Hexagonal LiInAsCl from first principles

LiInAsCl was modelled from LiAlPCl (P3m1; itself made from ZnS by substitution) by replacing Al by In, then replacing P by As.

PBE: plane-wave DFT (VASP), gave the structure
PET-MAD-S 1.6: machine-learned potential, relaxed for itself

Computing times, on virtual CPUs of a shared server
Method | k-points | One run
PBE (VASP) | 8×8×7 | not given
r2SCAN (GPAW) | 8×8×7 | 3.1 min on 2 CPUs
PET-MAD-S 1.6 | n/a | under 1 s on 1 CPU
One run is the wall time to compute the 4-atom cell from scratch, at fixed geometry with those k-points, plus any analysis of its bands, orbitals and charges, which differs between methods.

A machine-learned potential finds that this structure, once disturbed, distorts and gains at least 225 meV per atom. The density of states is a broadened average over interpolated bands, and can be 20% or more from the value at the Fermi level itself. The Fermi velocity is from interpolated bands, which at times puts it 10 to 20% too low.

Property | PBE | PET-MAD-S 1.6
Formation energy (eV/atom) | −0.403 | −0.529
Volume per atom (Å³) | 28.72 | 27.33
Density of states at E_F (states/eV per atom) | 1.12 | n/a
Mean Fermi velocity (10⁵ m/s) | 2.3 | n/a

It has no band gap in PBE, and the states at the Fermi level are mainly As p.

At 0 K, PET-MAD-S 1.6 finds it unstable, with imaginary vibration at the zone centre (down to 126i cm⁻¹).

{"space_group": "P-6m2 (No. 187)", "abc_angstrom": [5.034, 5.034, 5.235], "angles": [90, 90, 120], "sites": [["Li", "1d", 0.3333, 0.6667, 0.5], ["In", "1e", 0.6667, 0.3333, 0], ["As", "1f", 0.6667, 0.3333, 0.5], ["Cl", "1c", 0.3333, 0.6667, 0]]}